Crystal record: Cu2MnGeS2Te2 (C2)

Cu2MnGeS2Te2 was built from Cu2CdGeS2Te2 (C2) by replacing Cd by Zn, then replacing Zn by Mn.

VASP relaxed the cell in r2SCAN, with PBE PAW potentials (S, Mn_pv, Cu, Ge_d, Te), a 500 eV cutoff, Gaussian smearing of 0.1 eV. That geometry also served for the hybrid HSE06 (VASP). A copy was also relaxed with PBEsol (VASP).

Computing times, on virtual CPUs of a shared AMD EPYC server
Method | k-points | One run
r2SCAN (VASP) | 7×7×7 | not given
r2SCAN (GPAW) | 7×7×7 | 11 min on 8 CPUs
PBEsol (VASP) | 7×7×7 | not given
HSE06 (VASP) | 4×4×4 | not given
One run is the wall time to compute the 8-atom cell from scratch, at fixed geometry with those k-points, plus any analysis of its bands, orbitals and charges, which differs between methods.

Spin-orbit coupling is left out of the properties listed below, though the crystal holds Te. The formation energy's elemental references include antiferromagnetic fcc Mn and the S8 molecule. The spins were started parallel, and another order may lie lower.

Property | Method and value
Band gap (eV) | r2SCAN gives 0.15, HSE06 gives 0.95, PBEsol gives 0.00
Formation energy (eV/atom) | r2SCAN gives −0.394, PBEsol gives −0.197
Spin moment per atom (μB) | r2SCAN gives 0.62, HSE06 gives 0.62, PBEsol gives 0.59
Volume per atom (Å³) | r2SCAN gives 23.07, PBEsol gives 22.22

The r2SCAN gap is so narrow that the bands may be crossed or inverted.

At 0 K, the machine-learned potential SevenNet-l3i5 finds no imaginary vibration in a supercell of 64 atoms.

The crystal is monoclinic (C2). Its primitive cell in JSON:
{"lattice_angstrom": [[6.2262, -2.8675, 0.028], [6.2263, 2.8675, 0.028], [-2.5525, 0.0, 5.1575]], "species": ["S", "S", "Cu", "Cu", "Ge", "Mn", "Te", "Te"], "fractional": [[0.8757, 0.3784, 0.3897], [0.6216, 0.1243, 0.6103], [0.2434, 0.2556, 0.3014], [0.7444, 0.7566, 0.6986], [0.9614, 0.0386, 0.5], [0.5363, 0.4637, 0.0], [0.3675, 0.9059, 0.8782], [0.0941, 0.6325, 0.1218]]}